Relaxed structures: MgY2Rh3

Films of MgY2Rh3 with (10-10) faces were cut to different thicknesses. Each has the bulk's composition, and bare surfaces. Indices refer to the conventional cell of the ordered crystal (P-3m1). On the cubic axes of the simpler crystal in which Mg and Y aren't told apart, (10-10) is of the type {211}. The in-plane lattice was held at the bulk's, and all atoms relaxed.

The (10-10) surface of MgY2Rh3 (P-3m1), 4.0 Å film, relaxed in r2SCAN:
12
Lattice="4.6911 0 0 0 11.5018 0 0 0 15.6871" pbc="T T F"
Y 0 8.919 5.734
Mg 0 3.691 6.56
Rh 0 6.681 6.829
Rh 2.346 8.595 7.484
Rh 0 1.37 7.744
Y 2.346 0 7.844
Y 2.346 5.751 7.844
Rh 0 10.132 7.943
Rh 2.346 2.907 8.203
Rh 0 4.821 8.858
Mg 0 7.81 9.127
Y 0 2.582 9.953

The (10-10) surface of MgY2Rh3 (P-3m1), 4.0 Å film, relaxed in PBEsol:
12
Lattice="4.6533 0 0 0 11.4021 0 0 0 15.6871" pbc="T T F"
Y 0 8.867 5.726
Mg 0 3.678 6.515
Rh 0 6.658 6.856
Rh 2.327 8.518 7.467
Rh 0 1.37 7.744
Y 2.327 0 7.844
Y 2.327 5.701 7.844
Rh 0 10.032 7.943
Rh 2.327 2.884 8.22
Rh 0 4.744 8.831
Mg 0 7.724 9.172
Y 0 2.535 9.961

The (10-10) surface of MgY2Rh3 (P-3m1), 8.1 Å film, relaxed in r2SCAN:
24
Lattice="4.6911 0 0 0 11.5018 0 0 0 19.7178" pbc="T T F"
Y 0 9.37 6.457
Mg 0 3.736 6.625
Rh 0 0.923 6.748
Rh 0 6.679 6.774
Y 2.346 0.16 7.699
Y 2.346 5.834 7.814
Rh 2.346 8.685 7.788
Rh 2.346 2.992 7.89
Rh 0 10.499 9.078
Rh 0 4.837 9.168
Y 0 2.017 9.299
Mg 0 7.625 9.253
Y 2.346 9.484 10.419
Mg 2.346 3.876 10.465
Rh 2.346 1.003 10.64
Rh 2.346 6.665 10.55
Rh 0 8.509 11.828
Rh 0 2.816 11.93
Y 0 5.668 11.904
Y 0 11.342 12.019
Rh 2.346 4.823 12.944
Rh 2.346 10.579 12.97
Mg 2.346 7.766 13.092
Y 2.346 2.131 13.261

The (10-10) surface of MgY2Rh3 (P-3m1), 8.1 Å film, relaxed in PBEsol:
24
Lattice="4.6533 0 0 0 11.4021 0 0 0 19.7178" pbc="T T F"
Y 0 9.309 6.476
Mg 0 3.709 6.618
Rh 0 0.921 6.785
Rh 0 6.649 6.809
Y 2.327 0.143 7.734
Y 2.327 5.773 7.83
Rh 2.327 8.603 7.799
Rh 2.327 2.947 7.896
Rh 0 10.408 9.086
Rh 0 4.799 9.164
Y 0 2.004 9.296
Mg 0 7.572 9.262
Y 2.327 9.398 10.422
Mg 2.327 3.83 10.455
Rh 2.327 0.994 10.632
Rh 2.327 6.604 10.554
Rh 0 8.455 11.822
Rh 0 2.799 11.919
Y 0 5.629 11.887
Y 0 11.259 11.984
Rh 2.327 4.753 12.909
Rh 2.327 10.481 12.933
Mg 2.327 7.693 13.1
Y 2.327 2.093 13.242

The (10-10) surface of MgY2Rh3 (P-3m1), 12.1 Å film, relaxed in r2SCAN:
36
Lattice="4.6911 0 0 0 11.5018 0 0 0 23.7485" pbc="T T F"
Y 0 9.35 6.438
Mg 0 3.764 6.553
Rh 0 0.91 6.725
Rh 0 6.661 6.775
Y 2.346 0.136 7.69
Y 2.346 5.822 7.797
Rh 2.346 8.683 7.803
Rh 2.346 3.006 7.853
Rh 0 10.494 9.071
Y 0 2.075 9.214
Rh 0 4.857 9.175
Mg 0 7.649 9.228
Rh 2.346 0.993 10.521
Mg 2.346 3.886 10.517
Rh 2.346 6.677 10.521
Y 2.346 9.475 10.47
Rh 0 8.586 11.846
Y 0 0 11.874
Rh 0 2.916 11.903
Y 0 5.751 11.874
Rh 2.346 4.825 13.227
Mg 2.346 7.616 13.231
Rh 2.346 10.509 13.227
Y 2.346 2.027 13.278
Mg 0 3.852 14.52
Y 0 9.427 14.534
Rh 0 6.644 14.574
Rh 0 1.007 14.677
Rh 2.346 2.819 15.945
Rh 2.346 8.496 15.895
Y 2.346 5.68 15.951
Y 2.346 11.365 16.059
Rh 0 4.841 16.973
Rh 0 10.592 17.024
Mg 0 7.738 17.196
Y 0 2.152 17.311

The (10-10) surface of MgY2Rh3 (P-3m1), 12.1 Å film, relaxed in PBEsol:
36
Lattice="4.6533 0 0 0 11.4021 0 0 0 23.7485" pbc="T T F"
Y 0 9.289 6.473
Mg 0 3.733 6.569
Rh 0 0.916 6.772
Rh 0 6.636 6.822
Y 2.327 0.126 7.73
Y 2.327 5.762 7.828
Rh 2.327 8.603 7.83
Rh 2.327 2.963 7.884
Rh 0 10.409 9.091
Y 0 2.057 9.232
Rh 0 4.82 9.188
Mg 0 7.596 9.254
Rh 2.327 0.977 10.53
Mg 2.327 3.848 10.53
Rh 2.327 6.622 10.532
Y 2.327 9.4 10.482
Y 0 0 11.874
Rh 0 2.883 11.898
Y 0 5.701 11.874
Rh 0 8.519 11.85
Rh 2.327 4.78 13.216
Mg 2.327 7.554 13.219
Rh 2.327 10.425 13.218
Y 2.327 2.002 13.266
Mg 0 3.807 14.494
Y 0 9.346 14.516
Rh 0 6.582 14.56
Rh 0 0.994 14.657
Rh 2.327 2.8 15.918
Y 2.327 5.64 15.921
Rh 2.327 8.439 15.864
Y 2.327 11.276 16.018
Rh 0 4.767 16.927
Rh 0 10.486 16.977
Mg 0 7.669 17.18
Y 0 2.113 17.275
